Relaxed structures: BeCd3O4

In BeCd3O4, one Cd atom in 12 (site 2 of 2) was replaced by Cu, In or Bi. All runs used one cell of 32 atoms, in which the atoms and the lattice relaxed.

BeCd3O4 (Pmn21), relaxed in r2SCAN:
{"group": "Pmn2_1", "cell": {"a": 6.667, "b": 5.839, "c": 5.415}, "sites": [["Be", "2a", 0, 0.1773, 0.4941], ["Cd", "2a", 0, 0.8524, 0.001], ["Cd", "4b", 0.2449, 0.6743, 0.4971], ["O", "2a", 0, 0.1819, 0.1918], ["O", "2a", 0, 0.9086, 0.597], ["O", "4b", 0.208, 0.3117, 0.5931]]}

BeCd3O4 (Pmn21), relaxed in PBEsol:
{"group": "Pmn2_1", "cell": {"a": 6.639, "b": 5.816, "c": 5.41}, "sites": [["Be", "2a", 0, 0.1772, 0.4946], ["Cd", "2a", 0, 0.852, 0.0005], ["Cd", "4b", 0.245, 0.6742, 0.4963], ["O", "2a", 0, 0.1816, 0.1917], ["O", "2a", 0, 0.908, 0.5979], ["O", "4b", 0.2084, 0.312, 0.5936]]}

BeCd3O4 (Pmn21), relaxed in r2SCAN+D3(BJ)-ATM:
{"group": "Pmn2_1", "cell": {"a": 6.647, "b": 5.825, "c": 5.402}, "sites": [["Be", "2a", 0, 0.1774, 0.4942], ["Cd", "2a", 0, 0.8521, 0.0011], ["Cd", "4b", 0.2448, 0.6744, 0.497], ["O", "2a", 0, 0.1818, 0.1919], ["O", "2a", 0, 0.909, 0.5972], ["O", "4b", 0.208, 0.3119, 0.593]]}

Cu substituting for Cd (site 2 of 2) in BeCd3O4 (Pmn21), 1 in 12, spin-polarized, relaxed in r2SCAN:
32
Lattice="0.0438 -5.826 5.3911 -0.0831 5.8136 5.3778 -6.5873 0.0662 5.4085" pbc="T T T"
O -0.019 -0.483 2.105
Be -0.029 1.045 2.755
O -1.916 -1.782 4.864
O -3.329 0.576 4.863
Cd -1.611 -3.877 5.44
Be -3.307 -0.992 5.368
Cd -1.678 1.905 5.394
O -3.3 -1.033 7.019
O -1.364 -3.998 7.627
O -1.373 1.784 7.578
O -5.179 2.002 7.721
Cd -3.318 -5.039 8.065
Cd -5.037 -1.856 8.057
Cd -1.637 -1.889 8.122
Cd -3.31 0.861 8.128
Cu -5.126 3.937 8.064
Cd -1.735 3.93 8.051
O -6.499 -4.605 9.786
O -6.613 1.05 9.779
O -4.764 4.058 10.117
O -4.707 -1.774 10.205
O -1.961 -1.806 10.316
O -3.309 0.536 10.325
Cd -4.907 1.995 10.719
Cd -6.622 5.063 10.695
Be -3.369 -1.044 10.82
Cd -4.816 -3.824 10.914
Cd -6.562 -0.813 10.89
O -3.52 -1.199 12.462
O -5.237 1.858 12.908
O -6.445 -0.534 13.112
Be -6.561 1.113 13.541

Cu substituting for Cd (site 2 of 2) in BeCd3O4 (Pmn21), 1 in 12, spin-polarized, relaxed in PBEsol:
32
Lattice="0.0376 -5.8052 5.3867 -0.0832 5.7933 5.374 -6.5611 0.063 5.4084" pbc="T T T"
O -0.018 -0.486 2.106
Be -0.027 1.044 2.753
O -0.031 0.982 4.37
O -1.91 -1.778 4.858
O -3.319 0.575 4.857
Cd -1.615 -3.865 5.437
Be -3.293 -0.989 5.363
Cd -1.677 1.901 5.399
O -3.281 -1.031 7.015
O -1.368 -3.987 7.615
O -1.375 1.784 7.573
O -5.16 1.992 7.716
Cd -3.307 -5.021 8.066
Cd -1.62 -1.886 8.117
Cd -5.009 -1.848 8.06
Cd -3.299 0.859 8.124
Cu -5.106 3.926 8.064
Cd -1.727 3.916 8.053
O -6.484 -4.601 9.784
O -4.751 4.04 10.105
O -4.696 -1.776 10.203
O -1.956 -1.8 10.301
O -3.306 0.535 10.309
Cd -4.895 1.987 10.725
Cd -6.598 5.036 10.703
Be -3.36 -1.041 10.809
Cd -4.811 -3.818 10.915
Cd -6.54 -0.818 10.883
O -3.509 -1.194 12.453
O -5.216 1.854 12.906
O -6.427 -0.525 13.091
Be -6.543 1.108 13.533

Cu substituting for Cd (site 2 of 2) in BeCd3O4 (Pmn21), 1 in 12, spin-polarized, relaxed in r2SCAN+D3(BJ)-ATM:
32
Lattice="0.0469 -5.8142 5.3785 -0.0898 5.7992 5.3625 -6.5663 0.0705 5.3968" pbc="T T T"
O -0.021 -0.478 2.094
Be -0.029 1.042 2.748
O -1.913 -1.777 4.851
O -3.32 0.575 4.85
Cd -1.6 -3.865 5.43
Be -3.298 -0.988 5.353
Cd -1.671 1.901 5.379
O -3.294 -1.03 7
O -1.357 -3.988 7.612
O -1.371 1.78 7.559
O -5.164 2.001 7.708
Cd -3.304 -5.029 8.045
Cd -5.029 -1.85 8.036
Cd -1.736 3.921 8.028
Cd -1.638 -1.884 8.103
Cd -3.3 0.858 8.109
Cu -5.117 3.929 8.051
O -6.472 -4.584 9.764
O -6.592 1.044 9.756
O -4.758 4.05 10.087
O -4.695 -1.768 10.178
O -1.958 -1.805 10.291
O -3.298 0.533 10.301
Cd -4.89 1.992 10.691
Cd -6.609 5.059 10.664
Be -3.361 -1.043 10.793
Cd -4.792 -3.811 10.895
Cd -6.543 -0.811 10.871
O -3.514 -1.2 12.429
O -5.222 1.854 12.872
O -6.429 -0.528 13.086
Be -6.543 1.115 13.508

In substituting for Cd (site 2 of 2) in BeCd3O4 (Pmn21), 1 in 12, relaxed in r2SCAN:
32
Lattice="0.0048 -5.8156 5.4145 -0.0112 5.812 5.4106 -6.7143 0.0074 5.4165" pbc="T T T"
Be -0.011 1.063 2.752
O -1.983 -1.81 4.88
O -3.35 0.537 4.865
Cd -1.701 -3.923 5.407
Be -3.349 -1.015 5.403
Cd -0.045 -0.856 5.373
Cd -1.719 1.895 5.44
Cd -0.036 4.923 5.426
O -3.407 -1.064 7.042
O -3.407 4.719 7.138
O -1.356 -3.974 7.597
O -6.687 -0.493 7.605
O -1.373 1.754 7.623
O -5.302 1.92 7.645
Cd -3.297 -4.898 8.101
Cd -1.71 -1.875 8.142
Cd -3.355 0.848 8.133
In -5.064 3.945 8.106
Cd -1.603 3.896 8.113
Cd -5.075 -1.89 8.181
O -6.715 1.095 9.794
O -4.769 4.014 10.185
O -2.009 -1.804 10.341
O -3.381 0.529 10.334
O -4.786 -1.807 10.379
Cd -4.992 -3.951 10.825
Be -3.393 -1.035 10.868
Cd -5.011 1.902 10.873
O -6.65 -0.608 13.038
O -5.313 1.795 13.053
Be -6.692 1.022 13.589
O -6.716 1.029 15.212

In substituting for Cd (site 2 of 2) in BeCd3O4 (Pmn21), 1 in 12, relaxed in PBEsol:
32
Lattice="0.0044 -5.7936 5.41 -0.0103 5.7913 5.4075 -6.6844 0.0073 5.4124" pbc="T T T"
Be -0.008 1.057 2.747
O -1.972 -1.806 4.877
O -3.337 0.539 4.858
Cd -1.694 -3.909 5.407
Be -3.337 -1.012 5.4
Cd -0.044 -0.857 5.372
Cd -1.71 1.888 5.441
Cd -0.036 4.905 5.426
O -3.39 -1.056 7.04
O -3.386 4.707 7.129
O -1.354 -3.958 7.588
O -6.658 -0.496 7.593
O -1.369 1.755 7.614
O -5.278 1.906 7.636
Cd -3.283 -4.877 8.101
Cd -1.704 -1.87 8.14
Cd -3.337 0.848 8.129
In -5.04 3.932 8.106
Cd -1.595 3.884 8.115
Cd -5.051 -1.883 8.178
O -6.686 1.087 9.787
O -4.75 3.997 10.187
O -1.995 -1.8 10.329
O -3.365 0.532 10.318
O -4.766 -1.802 10.367
Cd -4.97 -3.934 10.822
Be -3.375 -1.03 10.856
Cd -4.99 1.892 10.869
O -6.627 -0.602 13.021
O -5.285 1.793 13.039
Be -6.663 1.019 13.575
O -6.685 1.027 15.201

In substituting for Cd (site 2 of 2) in BeCd3O4 (Pmn21), 1 in 12, relaxed in r2SCAN+D3(BJ)-ATM:
32
Lattice="0.0061 -5.8005 5.4014 -0.0129 5.7964 5.3969 -6.6965 0.0088 5.4033" pbc="T T T"
Be -0.008 1.062 2.744
O -1.98 -1.807 4.868
O -3.34 0.535 4.85
Cd -1.695 -3.914 5.392
Be -3.343 -1.014 5.388
Cd -0.048 -0.853 5.359
Cd -1.715 1.89 5.428
Cd -0.037 4.904 5.414
O -3.401 -1.062 7.023
O -3.396 4.709 7.12
O -1.348 -3.96 7.577
O -6.668 -0.488 7.586
O -1.369 1.749 7.605
O -5.288 1.915 7.626
Cd -3.284 -4.88 8.08
Cd -1.707 -1.868 8.122
Cd -3.348 0.847 8.113
In -5.052 3.938 8.083
Cd -1.599 3.885 8.092
Cd -5.062 -1.884 8.167
O -6.697 1.096 9.77
O -4.758 4.004 10.159
O -2.006 -1.8 10.315
O -3.374 0.527 10.308
O -4.776 -1.803 10.36
Cd -4.977 -3.943 10.8
Be -3.385 -1.032 10.842
Cd -4.997 1.899 10.849
O -6.634 -0.603 13.003
O -5.299 1.792 13.024
Be -6.675 1.018 13.555
O -6.699 1.022 15.174

Bi substituting for Cd (site 2 of 2) in BeCd3O4 (Pmn21), 1 in 12, relaxed in r2SCAN:
32
Lattice="0.1037 -5.8903 5.3927 -0.032 5.9317 5.4371 -6.6595 0.0982 5.3709" pbc="T T T"
O -0.015 -0.533 2.262
O -3.239 0.577 4.843
O -1.944 -1.823 4.91
Cd -0.022 -0.78 5.279
Cd -1.574 -3.947 5.371
Be -3.286 -0.975 5.418
Cd -1.646 1.989 5.438
Cd -0.078 5.046 5.522
O -3.344 -1.018 7.052
O -0.025 -0.436 7.495
O -5.162 1.813 7.486
O -1.171 -3.965 7.562
O -1.322 1.918 7.634
Cd -3.125 -4.899 8.061
Cd -1.665 -1.865 8.115
Cd -3.246 0.889 8.128
Be -6.6 1.156 8.1
Bi -5.195 4.031 8.065
Cd -5.034 -1.842 8.15
Be 0.042 1.097 8.155
Cd -1.669 4.002 8.169
O -6.57 1.305 9.73
O 0.052 1.022 9.787
O -1.934 -1.775 10.332
O -3.287 0.6 10.341
O -4.732 4.196 10.261
O -4.715 -1.749 10.377
Cd -4.811 -3.952 10.662
Be -3.311 -0.974 10.836
Cd -4.875 2.031 10.9
O -3.33 -1.005 12.555
O -5.177 1.947 13.072

Bi substituting for Cd (site 2 of 2) in BeCd3O4 (Pmn21), 1 in 12, relaxed in PBEsol:
32
Lattice="0.0757 -5.8539 5.3985 -0.0159 5.8937 5.4414 -6.6469 0.0721 5.3832" pbc="T T T"
O -0.005 -0.538 2.247
O -1.946 -1.819 4.91
O -3.251 0.565 4.855
Cd -0.03 -0.794 5.295
Cd -1.607 -3.934 5.387
Be -3.291 -0.986 5.434
Cd -1.655 1.964 5.444
Cd -0.064 5.008 5.521
O -3.334 -1.025 7.07
O -0.028 -0.454 7.507
O -5.172 1.796 7.502
O -1.21 -3.955 7.568
O -1.334 1.893 7.63
Cd -3.153 -4.867 8.089
Cd -1.66 -1.866 8.134
Cd -3.25 0.88 8.132
Be -6.598 1.119 8.114
Bi -5.132 4.003 8.084
Cd -5.014 -1.85 8.173
Be 0.03 1.089 8.16
Cd -1.634 3.972 8.182
O -6.574 1.254 9.747
O 0.039 1.021 9.794
O -1.931 -1.772 10.332
O -3.292 0.594 10.328
O -4.717 4.141 10.301
O -4.708 -1.754 10.393
Cd -4.846 -3.942 10.692
Be -3.302 -0.972 10.844
Cd -4.888 1.988 10.915
O -3.295 -0.985 12.551
O -5.184 1.913 13.08

Bi substituting for Cd (site 2 of 2) in BeCd3O4 (Pmn21), 1 in 12, relaxed in r2SCAN+D3(BJ)-ATM:
32
Lattice="0.1204 -5.8784 5.3756 -0.0417 5.921 5.4214 -6.6319 0.1139 5.3501" pbc="T T T"
O -0.019 -0.526 2.259
O -3.215 0.58 4.822
O -1.934 -1.819 4.899
Cd -0.02 -0.77 5.257
Cd -1.544 -3.936 5.351
Be -3.271 -0.967 5.398
Cd -1.632 1.991 5.424
Cd -0.086 5.03 5.508
O -3.335 -1.006 7.027
O -1.14 -3.946 7.536
O -0.029 -0.426 7.463
O -5.128 1.821 7.455
O -1.308 1.926 7.615
Cd -3.089 -4.884 8.028
Bi -5.203 4.029 8.036
Cd -1.661 -1.855 8.088
Cd -5.021 -1.826 8.124
Cd -3.225 0.894 8.106
Be -6.567 1.174 8.069
Cd -1.681 4 8.146
O -6.533 1.329 9.694
O -4.719 4.199 10.221
O -1.925 -1.769 10.301
O -4.697 -1.735 10.345
O -3.268 0.605 10.314
Cd -4.764 -3.935 10.619
Be -3.297 -0.966 10.804
Cd -4.842 2.046 10.868
O -3.321 -1 12.519
O -5.144 1.956 13.034
Be -6.584 1.209 13.479
O -6.571 1.126 15.108
